Relaxed structures: Pt5Se4

In Pt5Se4, every Se atom was replaced by S or Te. Each began in the structure of Pt5Se4, and the atoms and the lattice relaxed within its symmetry.

Pt5Te4 (P21/c), relaxed in PBEsol (VASP):
{"group": "P2_1/c", "cell": {"a": 6.883, "b": 4.882, "c": 11.661, "beta": 101.69}, "sites": [["Pt", "2a", 0, 0, 0], ["Pt", "4e", 0.2217, 0.166, 0.6719], ["Pt", "4e", 0.3305, 0.6632, 0.0059], ["Te", "4e", 0.0893, 0.1374, 0.3612], ["Te", "4e", 0.4803, 0.5433, 0.3561]]}

Pt5Te4 (P21/c), held on the lattice of Pt5Se4, relaxed in r2SCAN (VASP):
{"group": "P2_1/c", "cell": {"a": 6.614, "b": 4.659, "c": 11.207, "beta": 101.57}, "sites": [["Pt", "2a", 0, 0, 0], ["Pt", "4e", 0.221, 0.1713, 0.6723], ["Pt", "4e", 0.3321, 0.6613, 0.007], ["Te", "4e", 0.0907, 0.136, 0.3581], ["Te", "4e", 0.4745, 0.5429, 0.3534]]}

Pt5Te4 (P21/c), held on the lattice of Pt5Se4, relaxed in PBEsol (VASP):
{"group": "P2_1/c", "cell": {"a": 6.574, "b": 4.626, "c": 11.094, "beta": 101.45}, "sites": [["Pt", "2a", 0, 0, 0], ["Pt", "4e", 0.2209, 0.1752, 0.6715], ["Pt", "4e", 0.3324, 0.6602, 0.0081], ["Te", "4e", 0.0905, 0.1343, 0.3576], ["Te", "4e", 0.4712, 0.5419, 0.3528]]}
